Relaxed structures: Cs2TaCl4I2

In Cs2TaCl4I2, a fraction x of the Cl atoms was replaced by Br. Every composition used one cell of 9 atoms with 4 of these sites, and the atoms and the lattice relaxed.

Cs2TaCl4I2 (I4/mmm), relaxed in optB88-vdW (VASP):
{"group": "I4/mmm", "cell": {"a": 7.76, "c": 10.149}, "sites": [["Cl", "8h", 0.2206, 0.2206, 0], ["Cs", "4d", 0, 0.5, 0.25], ["I", "4e", 0, 0, 0.2768], ["Ta", "2a", 0, 0, 0]]}

Cs2TaCl4I2 (I4/mmm), relaxed in r2SCAN-L (VASP):
{"group": "I4/mmm", "cell": {"a": 7.798, "c": 10.315}, "sites": [["Cl", "8h", 0.2183, 0.2183, 0], ["Cs", "4d", 0, 0.5, 0.25], ["I", "4e", 0, 0, 0.2716], ["Ta", "2a", 0, 0, 0]]}

Cs2TaBrCl3I2 (Fmm2), relaxed in PBEsol (our DFT code):
{"group": "Fmm2", "cell": {"a": 10.474, "b": 10.803, "c": 11.022}, "sites": [["Br", "4a", 0, 0, 0.7702], ["Cl", "4a", 0, 0, 0.22], ["Cl", "8c", 0, 0.2208, 0.0022], ["Cs", "8b", 0.25, 0.25, 0.2506], ["I", "8d", 0.2347, 0, 0.5007], ["Ta", "4a", 0, 0, 0.0029]]}

Cs2TaBrCl3I2 (Fmm2), relaxed in r2SCAN+SOC (our DFT code):
{"group": "Fmm2", "cell": {"a": 10.67, "b": 11.006, "c": 11.31}, "sites": [["Br", "4a", 0, 0, 0.7741], ["Cl", "4a", 0, 0, 0.216], ["Cl", "8c", 0, 0.2176, 0.0022], ["Cs", "8b", 0.25, 0.25, 0.2505], ["I", "8d", 0.2367, 0, 0.5008], ["Ta", "4a", 0, 0, 0.0028]]}

Cs2TaBrCl3I2 (Fmm2), relaxed in HSE06 (our DFT code):
{"group": "Fmm2", "cell": {"a": 10.881, "b": 11.029, "c": 11.596}, "sites": [["Br", "4a", 0, 0, 0.2218], ["Cl", "4a", 0, 0, 0.7889], ["Cl", "8d", 0.2175, 0, 0.9992], ["Cs", "8b", 0.25, 0.25, 0.2486], ["I", "8c", 0, 0.2454, 0.498], ["Ta", "4a", 0, 0, 0.9977]]}

Cs2TaBrCl3I2 (Fmm2), relaxed in HSE12s (our DFT code):
{"group": "Fmm2", "cell": {"a": 10.857, "b": 10.964, "c": 11.556}, "sites": [["Br", "4a", 0, 0, 0.2221], ["Cl", "4a", 0, 0, 0.7886], ["Cl", "8d", 0.2176, 0, 0.9991], ["Cs", "8b", 0.25, 0.25, 0.2487], ["I", "8c", 0, 0.2443, 0.4981], ["Ta", "4a", 0, 0, 0.9977]]}

Cs2TaBr2Cl2I2 (Fmmm), relaxed in PBEsol (our DFT code):
{"group": "Fmmm", "cell": {"a": 10.627, "b": 10.745, "c": 11.123}, "sites": [["Br", "8i", 0, 0, 0.2305], ["Cl", "8h", 0, 0.2214, 0], ["Cs", "8f", 0.25, 0.25, 0.25], ["I", "8g", 0.2384, 0, 0.5], ["Ta", "4a", 0, 0, 0]]}

Cs2TaBr2Cl2I2 (Fmmm), relaxed in optB88-vdW (VASP):
{"group": "Fmmm", "cell": {"a": 10.599, "b": 10.772, "c": 11.222}, "sites": [["Br", "8i", 0, 0, 0.2316], ["Cl", "8h", 0, 0.2234, 0], ["Cs", "8f", 0.25, 0.25, 0.25], ["I", "8g", 0.2346, 0, 0.5], ["Ta", "4a", 0, 0, 0]]}

Cs2TaBr2Cl2I2 (Fmmm), relaxed in r2SCAN-L (VASP):
{"group": "Fmmm", "cell": {"a": 10.756, "b": 10.788, "c": 11.38}, "sites": [["Br", "8i", 0, 0, 0.228], ["Cl", "8g", 0.2214, 0, 0], ["Cs", "8f", 0.25, 0.25, 0.25], ["I", "8h", 0, 0.2396, 0.5], ["Ta", "4a", 0, 0, 0]]}

Cs2TaBr2Cl2I2 (Fmmm), relaxed in r2SCAN+SOC (our DFT code):
{"group": "Fmmm", "cell": {"a": 10.871, "b": 10.906, "c": 11.443}, "sites": [["Br", "8i", 0, 0, 0.2263], ["Cl", "8h", 0, 0.2186, 0], ["Cs", "8f", 0.25, 0.25, 0.25], ["I", "8g", 0.2413, 0, 0.5], ["Ta", "4a", 0, 0, 0]]}

Cs2TaBr2Cl2I2 (Fmmm), relaxed in HSE06 (our DFT code):
{"group": "Fmmm", "cell": {"a": 10.872, "b": 11.172, "c": 11.664}, "sites": [["Br", "8i", 0, 0, 0.2222], ["Cl", "8g", 0.2173, 0, 0], ["Cs", "8f", 0.25, 0.25, 0.25], ["I", "8h", 0, 0.2486, 0.5], ["Ta", "4a", 0, 0, 0]]}

Cs2TaBr2Cl2I2 (Fmmm), relaxed in HSE12s (our DFT code):
{"group": "Fmmm", "cell": {"a": 10.849, "b": 11.108, "c": 11.624}, "sites": [["Br", "8i", 0, 0, 0.2226], ["Cl", "8g", 0.2174, 0, 0], ["Cs", "8f", 0.25, 0.25, 0.25], ["I", "8h", 0, 0.2476, 0.5], ["Ta", "4a", 0, 0, 0]]}

Cs2TaBr3ClI2 (Fmm2), relaxed in PBEsol (our DFT code):
{"group": "Fmm2", "cell": {"a": 10.72, "b": 11.045, "c": 10.877}, "sites": [["Br", "4a", 0, 0, 0.7681], ["Br", "8c", 0, 0.2315, 0.002], ["Cl", "4a", 0, 0, 0.2213], ["Cs", "8b", 0.25, 0.25, 0.2511], ["I", "8d", 0.241, 0, 0.5009], ["Ta", "4a", 0, 0, 0.0027]]}

Cs2TaBr3ClI2 (Fmm2), relaxed in r2SCAN+SOC (our DFT code):
{"group": "Fmm2", "cell": {"a": 10.973, "b": 11.334, "c": 11.082}, "sites": [["Br", "4a", 0, 0, 0.7712], ["Br", "8c", 0, 0.2276, 0.0021], ["Cl", "4a", 0, 0, 0.2181], ["Cs", "8b", 0.25, 0.25, 0.251], ["I", "8d", 0.2442, 0, 0.5008], ["Ta", "4a", 0, 0, 0.0027]]}

Cs2TaBr3ClI2 (Fmm2), relaxed in HSE06 (our DFT code):
{"group": "Fmm2", "cell": {"a": 11.272, "b": 11.621, "c": 10.978}, "sites": [["Br", "4a", 0, 0, 0.2286], ["Br", "8c", 0, 0.2226, 0.998], ["Cl", "4a", 0, 0, 0.7825], ["Cs", "8b", 0.25, 0.25, 0.2488], ["I", "8d", 0.2489, 0, 0.9991], ["Ta", "4a", 0, 0, 0.9972]]}

Cs2TaBr3ClI2 (Fmm2), relaxed in HSE12s (our DFT code):
{"group": "Fmm2", "cell": {"a": 11.207, "b": 11.578, "c": 10.957}, "sites": [["Br", "4a", 0, 0, 0.2287], ["Br", "8c", 0, 0.223, 0.998], ["Cl", "4a", 0, 0, 0.7824], ["Cs", "8b", 0.25, 0.25, 0.2489], ["I", "8d", 0.2498, 0, 0.9991], ["Ta", "4a", 0, 0, 0.9971]]}

Cs2TaBr4I2 (I4/mmm), relaxed in r2SCAN-L (VASP):
{"group": "I4/mmm", "cell": {"a": 7.874, "c": 10.993}, "sites": [["Br", "8h", 0.2309, 0.2309, 0], ["Cs", "4d", 0, 0.5, 0.25], ["I", "4e", 0, 0, 0.2548], ["Ta", "2a", 0, 0, 0]]}

Cs2TaBr4I2 (I4/mmm), relaxed in r2SCAN+SOC (our DFT code):
{"group": "I4/mmm", "cell": {"a": 7.946, "c": 11.063}, "sites": [["Br", "8h", 0.2286, 0.2286, 0], ["Cs", "4d", 0, 0.5, 0.25], ["I", "4e", 0, 0, 0.2535], ["Ta", "2a", 0, 0, 0]]}

Cs2TaBr4I2 (I4/mmm), relaxed in HSE06 (our DFT code):
{"group": "I4/mmm", "cell": {"a": 8.009, "c": 11.252}, "sites": [["Br", "8h", 0.2259, 0.2259, 0], ["Cs", "4d", 0, 0.5, 0.25], ["I", "4e", 0, 0, 0.2482], ["Ta", "2a", 0, 0, 0]]}
